Relaxed structures: Cu2ZnGeS4

In Cu2ZnGeS4, one Cu atom in 8 was replaced by B, Sc or Rh. All runs used one cell of 32 atoms, in which the atoms and the lattice relaxed.

B substituting for Cu in Cu2ZnGeS4 (I-42m), 1 in 8, relaxed in r2SCAN (VASP):
{"group": "I-4", "cell": {"a": 7.491, "c": 21.168}, "sites": [["B", "2d", 0, 0.5, 0.75], ["Cu", "2a", 0, 0, 0], ["Cu", "2b", 0, 0, 0.5], ["Cu", "2c", 0, 0.5, 0.25], ["Cu", "4e", 0, 0, 0.2534], ["Cu", "4f", 0, 0.5, 0.0061], ["Ge", "8g", 0.2447, 0.751, 0.6259], ["S", "8g", 0.0006, 0.2428, 0.0645], ["S", "8g", 0.0017, 0.2521, 0.3111], ["S", "8g", 0.0034, 0.7465, 0.5588], ["S", "8g", 0.0072, 0.7217, 0.8008], ["Zn", "8g", 0.2409, 0.248, 0.6255]]}

B substituting for Cu in Cu2ZnGeS4 (I-42m), 1 in 8, relaxed in PBEsol (VASP):
{"group": "I-4", "cell": {"a": 7.45, "c": 21.022}, "sites": [["B", "2d", 0, 0.5, 0.75], ["Cu", "2a", 0, 0, 0], ["Cu", "2b", 0, 0, 0.5], ["Cu", "2c", 0, 0.5, 0.25], ["Cu", "4e", 0, 0, 0.2531], ["Cu", "4f", 0, 0.5, 0.0066], ["Ge", "8g", 0.2441, 0.7509, 0.6256], ["S", "8g", 0.0006, 0.2521, 0.3103], ["S", "8g", 0.0015, 0.7458, 0.5577], ["S", "8g", 0.002, 0.2425, 0.0639], ["S", "8g", 0.0072, 0.7228, 0.8006], ["Zn", "8g", 0.2406, 0.2482, 0.6257]]}

Sc substituting for Cu in Cu2ZnGeS4 (I-42m), 1 in 8, relaxed in r2SCAN (VASP):
{"group": "I-4", "cell": {"a": 7.562, "c": 21.628}, "sites": [["Cu", "2a", 0, 0, 0], ["Cu", "2b", 0, 0, 0.5], ["Cu", "2c", 0, 0.5, 0.25], ["Cu", "4e", 0, 0, 0.2534], ["Cu", "4f", 0, 0.5, 0.502], ["Ge", "8g", 0.2416, 0.2545, 0.3782], ["S", "8g", 0.0007, 0.7476, 0.0584], ["S", "8g", 0.001, 0.7648, 0.8156], ["S", "8g", 0.0014, 0.2524, 0.3115], ["S", "8g", 0.0043, 0.7517, 0.5607], ["Sc", "2d", 0, 0.5, 0.75], ["Zn", "8g", 0.2395, 0.7494, 0.3787]]}

Sc substituting for Cu in Cu2ZnGeS4 (I-42m), 1 in 8, relaxed in PBEsol (VASP):
{"group": "I-4", "cell": {"a": 7.527, "c": 21.424}, "sites": [["Cu", "2a", 0, 0, 0], ["Cu", "2b", 0, 0, 0.5], ["Cu", "2c", 0, 0.5, 0.25], ["Cu", "4e", 0, 0, 0.2534], ["Cu", "4f", 0, 0.5, 0.5021], ["Ge", "8g", 0.2407, 0.2546, 0.3782], ["S", "8g", 0.0006, 0.7475, 0.3106], ["S", "8g", 0.0008, 0.2523, 0.0575], ["S", "8g", 0.0013, 0.7658, 0.8152], ["S", "8g", 0.0028, 0.7517, 0.5599], ["Sc", "2d", 0, 0.5, 0.75], ["Zn", "8g", 0.2403, 0.7495, 0.3786]]}

Rh substituting for Cu in Cu2ZnGeS4 (I-42m), 1 in 8, spin-polarized, relaxed in r2SCAN (VASP):
{"group": "I-4", "cell": {"a": 7.449, "c": 21.539}, "sites": [["Cu", "2a", 0, 0, 0], ["Cu", "2b", 0, 0, 0.5], ["Cu", "2c", 0, 0.5, 0.25], ["Cu", "4e", 0, 0, 0.2483], ["Cu", "4f", 0, 0.5, 0.5015], ["Ge", "8g", 0.2478, 0.7496, 0.1236], ["Rh", "2d", 0, 0.5, 0.75], ["S", "8g", 0.0059, 0.2463, 0.8144], ["S", "8g", 0.0062, 0.7477, 0.0603], ["S", "8g", 0.008, 0.7511, 0.5618], ["S", "8g", 0.0096, 0.2496, 0.3117], ["Zn", "8g", 0.2458, 0.7497, 0.376]]}

Rh substituting for Cu in Cu2ZnGeS4 (I-42m), 1 in 8, spin-polarized, relaxed in PBEsol (VASP) (doubtful):
{"group": "I-4", "cell": {"a": 7.423, "c": 21.27}, "sites": [["Cu", "2a", 0, 0, 0], ["Cu", "2b", 0, 0, 0.5], ["Cu", "2c", 0, 0.5, 0.25], ["Cu", "4e", 0, 0, 0.2485], ["Cu", "4f", 0, 0.5, 0.5023], ["Ge", "8g", 0.2458, 0.7515, 0.1241], ["Rh", "2d", 0, 0.5, 0.75], ["S", "8g", 0.0022, 0.2485, 0.8114], ["S", "8g", 0.003, 0.7474, 0.0593], ["S", "8g", 0.0072, 0.7514, 0.5615], ["S", "8g", 0.0087, 0.2502, 0.3107], ["Zn", "8g", 0.2455, 0.7499, 0.3756]]}
